Orthorhombic HoMnSi from first principles

The starting structure is Materials Project mp-20380.

VASP relaxed the atoms and the lattice in PBE, with PBE PAW potentials (Si, Mn_pv, Ho_3), a 520 eV cutoff, Gaussian smearing of 0.1 eV and 4×7×4 k-points along the computed cell's own vectors. The spins are collinear and spin–orbit coupling is left out, so no moment has an orbital part. An atom's moment is the part within a sphere round it, so the atoms' moments needn't add up to the cell's. In a test, such moments on V to Ni lay typically 0.2 to 0.4 μB from measured ordered moments. In a test, a search of spin orders like the one below ended with antiparallel spins for three in four known antiferromagnets, and with parallel ones for seven in eight ferromagnets.

Computing times, on virtual CPUs of a shared server
Method | k-points | Work | Runs | Total CPU time
PBE (VASP) | 4×7×4 | 1 cell of 12 atoms, relaxed | 10 | 5.2 h
A total includes any relaxation, mostly from another method's geometry, and further runs for band edges, spin states, other properties or references, whose cells and meshes can differ.

The 4f electrons of Ho are frozen in the core, as in Ho³⁺, so no computed moment includes theirs. By Hund's rules the free ion has 10 μB, from spin and orbit together, and a crystal's field can lower that. The PBE formation energy is against the pure elements, each relaxed by the same method, and has no fitted corrections. In a test on known compounds, such values lay typically 0.05 eV per atom from measured enthalpies, and over 0.18 in one case of ten. It doesn't show whether the crystal is stable against other compounds.

The crystal is orthorhombic (Pnma). Its 12-atom cell in JSON:
{"lattice_angstrom": [[6.9202, 0.0, 0.0], [0.0, 4.0903, 0.0], [0.0, 0.0, 7.6951]], "species": ["Si", "Si", "Si", "Si", "Mn", "Mn", "Mn", "Mn", "Ho", "Ho", "Ho", "Ho"], "fractional": [[0.7861, 0.25, 0.1111], [0.2139, 0.75, 0.8889], [0.2861, 0.25, 0.3889], [0.7139, 0.75, 0.6111], [0.8546, 0.75, 0.9371], [0.1454, 0.25, 0.0629], [0.3546, 0.75, 0.5629], [0.6454, 0.25, 0.4371], [0.5122, 0.25, 0.8137], [0.4878, 0.75, 0.1863], [0.0122, 0.25, 0.6863], [0.9878, 0.75, 0.3137]]}

Spin moments in μB, without the 4f electrons of Ho, in the same order of atoms:
PBE: 0.00 0.00 0.00 0.00 2.94 −2.94 2.94 −2.94 −0.05 0.05 −0.05 0.05

Property | Method and value
Net spin moment of the 12-atom cell, without the 4f electrons of Ho | PBE gives 0.00 μB
Formation energy | PBE gives −0.544 eV/atom
Volume | PBE gives 18.15 Å³ per atom

In PBE the state given has antiparallel spins that cancel, and no gap or one of under 0.1 eV. Its spins started with sizes of 4 μB on Mn. The crystal was first relaxed from a start with parallel spins, and two other patterns of signs were then tried at that geometry. The lower lay 73 meV per atom of Mn below the first state, so it was relaxed in its turn and is the one given. The first had parallel spins, with a net moment of 9.41 μB for this cell. An order that wasn't tried may lie lower. The relaxation kept the symmetry of the atoms and their starting spins. Any distortions of under 0.02 Å were then averaged out.

The measured ordered moment of Mn is 2.67 μB at 2 K (Venturini et al., 1997; it includes the orbital moment).